Relaxed structures: SnGe5S2Te4

In SnGe5S2Te4, every Ge atom was replaced by Cd or Pb. Each began in the structure of SnGe5S2Te4, and the atoms and the lattice relaxed within its symmetry.

SnCd5S2Te4 (Cm), unstable to distortion according to a learned potential, relaxed in PBEsol (doubtful: two programs disagree under PBEsol):
{"group": "Cm", "cell": {"a": 17.948, "b": 4.158, "c": 8.302, "beta": 103.42}, "sites": [["Cd", "2a", 0.0046, 0, 0.0037], ["Cd", "2a", 0.0111, 0, 0.4784], ["Cd", "2a", 0.1671, 0.5, 0.7936], ["Cd", "2a", 0.3277, 0, 0.6546], ["Cd", "2a", 0.3477, 0, 0.169], ["S", "2a", 0.0033, 0.5, 0.2512], ["S", "2a", 0.1691, 0, 0.5799], ["Sn", "2a", 0.164, 0.5, 0.3308], ["Te", "2a", 0.0037, 0.5, 0.7371], ["Te", "2a", 0.1688, 0, 0.0718], ["Te", "2a", 0.3361, 0.5, 0.9117], ["Te", "2a", 0.3387, 0.5, 0.4131]]}

SnPb5S2Te4 (Cm), relaxed in PBEsol:
{"group": "Cm", "cell": {"a": 19.26, "b": 4.416, "c": 8.847, "beta": 103.63}, "sites": [["Pb", "2a", 0.1533, 0.5, 0.8383], ["Pb", "2a", 0.1769, 0.5, 0.3532], ["Pb", "2a", 0.333, 0, 0.1851], ["Pb", "2a", 0.492, 0.5, 0.9811], ["Pb", "2a", 0.4927, 0.5, 0.5141], ["S", "2a", 0.3344, 0.5, 0.4465], ["S", "2a", 0.4867, 0, 0.7541], ["Sn", "2a", 0.3392, 0, 0.6549], ["Te", "2a", 0.0013, 0.5, 0.2596], ["Te", "2a", 0.1615, 0, 0.0963], ["Te", "2a", 0.1639, 0, 0.5972], ["Te", "2a", 0.3232, 0.5, 0.9245]]}

SnPb5S2Te4 (Cm), relaxed in HSE06:
{"group": "Cm", "cell": {"a": 19.749, "b": 4.455, "c": 9.049, "beta": 104.79}, "sites": [["Pb", "2a", 0.1617, 0.5, 0.8433], ["Pb", "2a", 0.1801, 0.5, 0.358], ["Pb", "2a", 0.3332, 0, 0.1784], ["Pb", "2a", 0.4934, 0.5, 0.9734], ["Pb", "2a", 0.4952, 0.5, 0.5029], ["S", "2a", 0.3319, 0.5, 0.4555], ["S", "2a", 0.4818, 0, 0.755], ["Sn", "2a", 0.3426, 0, 0.6513], ["Te", "2a", 0.1584, 0, 0.099], ["Te", "2a", 0.1587, 0, 0.597], ["Te", "2a", 0.3237, 0.5, 0.9329], ["Te", "2a", 0.4974, 0, 0.2582]]}

SnCd5S2Te4 (Cm), held on the lattice of SnGe5S2Te4, relaxed in r2SCAN:
{"group": "Cm", "cell": {"a": 18.924, "b": 4.102, "c": 8.742, "beta": 108.59}, "sites": [["Cd", "2a", 0.1427, 0.5, 0.8162], ["Cd", "2a", 0.1759, 0.5, 0.3428], ["Cd", "2a", 0.3358, 0, 0.2117], ["Cd", "2a", 0.4809, 0.5, 0.532], ["Cd", "2a", 0.4993, 0.5, 0.0322], ["S", "2a", 0.3273, 0.5, 0.3957], ["S", "2a", 0.4977, 0, 0.7326], ["Sn", "2a", 0.3342, 0, 0.6746], ["Te", "2a", 0.1584, 0, 0.0772], ["Te", "2a", 0.168, 0, 0.5867], ["Te", "2a", 0.34, 0.5, 0.923], ["Te", "2a", 0.4979, 0, 0.2804]]}

SnCd5S2Te4 (Cm), held on the lattice of SnGe5S2Te4, relaxed in PBEsol:
{"group": "Cm", "cell": {"a": 18.067, "b": 4.081, "c": 8.351, "beta": 104.57}, "sites": [["Cd", "2a", 0.1523, 0.5, 0.8305], ["Cd", "2a", 0.1719, 0.5, 0.3443], ["Cd", "2a", 0.3332, 0, 0.2054], ["Cd", "2a", 0.4887, 0.5, 0.5229], ["Cd", "2a", 0.4954, 0.5, 0.9955], ["S", "2a", 0.3309, 0.5, 0.4197], ["S", "2a", 0.497, 0, 0.7503], ["Sn", "2a", 0.3355, 0, 0.6683], ["Te", "2a", 0.1618, 0, 0.5866], ["Te", "2a", 0.1638, 0, 0.0879], ["Te", "2a", 0.3314, 0.5, 0.9288], ["Te", "2a", 0.4964, 0, 0.2647]]}

SnCd5S2Te4 (Cm), held on the lattice of SnGe5S2Te4, relaxed in HSE06:
{"group": "Cm", "cell": {"a": 18.739, "b": 4.096, "c": 8.669, "beta": 107.81}, "sites": [["Cd", "2a", 0.1432, 0.5, 0.8171], ["Cd", "2a", 0.1758, 0.5, 0.3431], ["Cd", "2a", 0.3358, 0, 0.2109], ["Cd", "2a", 0.4813, 0.5, 0.5331], ["Cd", "2a", 0.4986, 0.5, 0.0323], ["S", "2a", 0.3269, 0.5, 0.3949], ["S", "2a", 0.4982, 0, 0.7322], ["Sn", "2a", 0.3343, 0, 0.6738], ["Te", "2a", 0.1581, 0, 0.0765], ["Te", "2a", 0.1676, 0, 0.5873], ["Te", "2a", 0.3393, 0.5, 0.924], ["Te", "2a", 0.499, 0, 0.28]]}
